Relaxed structures: TlHSnF6

One point defect at a time was put into TlHSnF6: F vacancy (site 6 of 6); Sn vacancy; Tl vacancy. The perfect cell has 36 atoms. Its lattice was held, and the atoms relaxed.

A neutral F vacancy (site 6 of 6) in TlHSnF6 (P1), 36-atom cell, spin-polarized, relaxed in PBEsol:
35
Lattice="-3.2721 -5.1082 -5.7915 3.5829 5.7277 -5.9884 9.693 0.2652 0.0227" pbc="T T T"
F 7.586 1.449 -10.458
F 2.664 1.346 -10.16
H 2.093 -1.582 -9.233
H 6.887 -1.538 -9.181
F 3.227 -1.565 -8.85
Sn 7.752 2.511 -8.824
F 7.946 -1.396 -8.585
Sn 3.508 2.146 -8.477
F 11.365 3.577 -8.431
F 6.02 1.756 -8.18
F 8.957 1.204 -8.02
F 7.965 3.687 -7.278
F 2.732 0.819 -7.163
F 5.275 -1.92 -7.064
F 0.535 -1.959 -6.953
F 3.924 3.463 -7.004
Tl -3.081 -5.008 -5.827
Tl 0.405 0.415 -5.762
Tl 4.924 0.215 -5.474
F 7.358 1.375 -4.497
F 2.522 1.483 -4.418
F 0.833 -1.928 -3.969
H 1.852 -1.819 -3.856
F 9.199 3.468 -3.891
F 3.159 -1.722 -3.787
F 4.314 3.538 -3.787
F 5.838 -2.329 -3.686
H 6.903 -2.272 -3.033
F 4.699 1.035 -2.83
F 9.559 1.029 -2.796
Sn 7.934 2.112 -2.787
Sn 3.101 2.178 -2.697
F 7.033 0.888 -1.577
F 2.297 0.88 -1.484
Tl 4.87 0.248 -0.129

A neutral Tl vacancy in TlHSnF6 (P1), 36-atom cell, spin-polarized, relaxed in PBEsol:
35
Lattice="-3.2721 -5.1082 -5.7915 3.5829 5.7277 -5.9884 9.693 0.2652 0.0227" pbc="T T T"
F 2.626 1.587 -10.232
F 7.533 1.62 -10.172
F 3.096 -1.364 -9.257
H 6.864 -1.556 -9.091
F 4.89 0.975 -8.685
F 7.898 -1.46 -8.496
Sn 3.27 2.109 -8.497
Sn 8.144 2.398 -8.531
F 11.492 3.745 -8.368
F 9.73 1.293 -8.268
F 0.631 -2.221 -7.282
F 2.572 0.75 -7.265
F 7.193 1.171 -7.271
F 4.848 -1.542 -7.067
F 8.59 3.534 -7.012
F 4.217 2.792 -6.879
Tl 5.184 0.678 -6.165
Tl 1.387 -4.826 -5.826
Tl 0.23 0.117 -5.813
F 2.019 1.698 -4.667
F 7.284 1.425 -4.517
F 4.134 3.604 -4.031
F 4.505 0.971 -3.898
F 9.149 3.504 -3.816
H 5.198 3.66 -3.739
F 5.914 -2.049 -3.567
F 0.858 -2.178 -3.501
H 1.935 -2.1 -3.143
Sn 3.047 2.101 -3.067
H 6.855 -2.028 -3.039
F 3.035 -1.978 -2.809
Sn 7.707 2.334 -2.807
F 9.201 1.161 -2.508
F 2.552 0.615 -1.938
F 6.374 1.4 -1.749
